Orthorhombic MnFe3Ni2Ge2 from first principles

This crystal was built from Mn2NiGe (P4/mmm) by replacing 75% of the Mn by Fe in an ordered pattern.

The DFT code relaxed the cell in r2SCAN, with the DFT code's soft PAW datasets, plane waves to 500 eV, Gaussian smearing of 0.1 eV. A copy was also relaxed with PBEsol and the machine-learned potential MACE-MPA-0.

Computing times, on virtual CPUs of a shared AMD EPYC server
Method | k-points | One run
r2SCAN | 9×9×9 | 2.7 min on 2 CPUs
PBEsol | 9×9×9 | 1.9 min on 1 CPU
MACE-MPA-0 | n/a | under 1 s on 1 CPU
PBEsol+DMFT (w2dynamics) | 8×8×8 | not given
One run is the wall time to compute the 8-atom cell from scratch, at fixed geometry with those k-points, plus any analysis of its bands, orbitals and charges, which differs between methods. DMFT's k-points and times are for primitive cells, which can have fewer atoms, and one run covers its bands and all the iterations of its loop.

r2SCAN tends to overstate a metal's moments. The formation energy's elemental references include antiferromagnetic fcc Mn. Bulk MnFe3Ni2Ge2 was computed with parallel spins. At its relaxed geometry under PBEsol, the lower of two antiparallel starts ends about 55 meV per magnetic atom higher, and no other order was tried. That test may not hold for r2SCAN, which finds much larger moments.

data_MnFe3Ni2Ge2
_symmetry_space_group_name_H-M 'Fmmm'
_symmetry_Int_Tables_number 69
_cell_length_a 6.994
_cell_length_b 7.213
_cell_length_c 7.628
_cell_angle_alpha 90
_cell_angle_beta 90
_cell_angle_gamma 90
loop_
_atom_site_label
_atom_site_fract_x
_atom_site_fract_y
_atom_site_fract_z
Fe1 0.25 0.25 0
Mn1 0 0 0.5
Fe2 0 0 0
Ni1 0.25 0 0.25
Ge1 0 0.25 0.25

At 0 K, r2SCAN finds no imaginary vibration at the zone centre. Its r2SCAN energy of mixing from Mn2NiGe and Fe2NiGe in the P4/mmm structure is −4 meV/atom.

Formation energy (eV/atom): r2SCAN gives −0.140, PBEsol gives −0.187, MACE-MPA-0 gives −0.118
Spin moment per atom (μB): r2SCAN gives 1.39, PBEsol gives 1.14
Volume per atom (Å³): r2SCAN gives 12.03, PBEsol gives 11.45, MACE-MPA-0 gives 12.18
Bulk modulus (GPa): PBEsol gives 204, MACE-MPA-0 gives 156

It has no band gap in r2SCAN, and the states at the Fermi level are mainly Fe d and Ni d. Dynamical mean-field theory (PBEsol+DMFT in w2dynamics; U = 6.6 eV and J = 0.82 eV on Fe d; U = 6 eV and J = 0.76 eV on Mn d; U = 8.5 eV and J = 0.93 eV on Ni d) describes the paramagnet at 600 K. Such results depend on U and J. The paramagnet is a bad metal, in which d electrons of Mn and Fe scatter too strongly to form quasiparticles, so it has no mass enhancement. It has unscreened d moments of up to 3.1 μB.